Orthorhombic SmMn4Ge2 from first principles

The starting structure is that of TmFe4Ge2 (P42/mnm), with Tm replaced by Sm, and Fe replaced by Mn.

VASP relaxed the atoms and the lattice in PBE, with PBE PAW potentials (Mn_pv, Ge_d, Sm_3), a 520 eV cutoff, Gaussian smearing of 0.1 eV and 4×4×7 k-points along the computed cell's own vectors. The spins are collinear and spin–orbit coupling is left out, so no moment has an orbital part. An atom's moment is the part within a sphere round it, so the atoms' moments needn't add up to the cell's. In a test, such moments on V to Ni lay typically 0.2 to 0.4 μB from measured ordered moments. In a test, a search of spin orders like the one below ended with antiparallel spins for three in four known antiferromagnets, and with parallel ones for seven in eight ferromagnets.

Computing times, on virtual CPUs of a shared Intel Xeon server
Method | k-points | Work | Runs | Total CPU time
PBE (VASP) | 4×4×7 | 1 cell of 14 atoms, relaxed | 17 | 11 h
A total includes any relaxation, mostly from another method's geometry, and further runs for band edges, spin states, other properties or references, whose cells and meshes can differ.

A machine-learned potential finds that the relaxed structure, once disturbed, distorts and gains about 29 meV per atom or more. The 4f electrons of Sm are frozen in the core, as in Sm³⁺, so no computed moment includes theirs. By Hund's rules the free ion has 0.71 μB, from spin and orbit together, and a crystal's field can lower that. The PBE formation energy is against the pure elements, each relaxed by the same method, and has no fitted corrections. In a test on known compounds, such values lay typically 0.05 eV per atom from measured enthalpies, and over 0.18 in one case of ten. It doesn't show whether the crystal is stable against other compounds.

The crystal is orthorhombic (Pnnm). Its 14-atom cell in extended XYZ format, in Å:
14
Lattice="7.8712 0 0 0 6.8724 0 0 0 4.007" pbc="T T T"
Mn 1.165 3.829 2.003
Mn 6.706 3.044 2.003
Mn 2.771 0.393 0
Mn 5.101 6.48 0
Mn 4.808 0.956 2.003
Mn 3.063 5.917 2.003
Mn 0.872 2.48 0
Mn 6.999 4.392 0
Ge 5.422 5.105 2.003
Ge 2.449 1.767 2.003
Ge 6.385 1.669 0
Ge 1.486 5.204 0
Sm 3.936 3.436 0
Sm 0 0 2.003

Spin moments in μB, without the 4f electrons of Sm, in the same order of atoms:
PBE: −1.76 −1.76 −1.76 −1.76 2.45 2.45 2.45 2.45 0.00 0.00 0.00 0.00 −0.01 −0.01

Property | Method and value
Net spin moment of the 14-atom cell, without the 4f electrons of Sm | PBE gives 2.76 μB
Formation energy | PBE gives −0.271 eV/atom
Volume | PBE gives 15.48 Å³ per atom

In PBE the state given has antiparallel spins that don't cancel, and no gap or one of under 0.1 eV. Its spins started with sizes of 4 μB on Mn. The crystal was first relaxed from a start with parallel spins, and two other patterns of signs were then tried at that geometry. The lower lay 14 meV per atom of Mn below the first state, so it was relaxed in its turn and is the one given. The first had parallel spins, with a net moment of 14.37 μB for this cell. An order that wasn't tried may lie lower. The relaxation kept the symmetry of the atoms and their starting spins. Any distortions of under 0.02 Å were then averaged out. The crystal started in the space group P42/mnm and ended in Pnnm. That change may belong to this one state at 0 K, and need not be seen in a sample.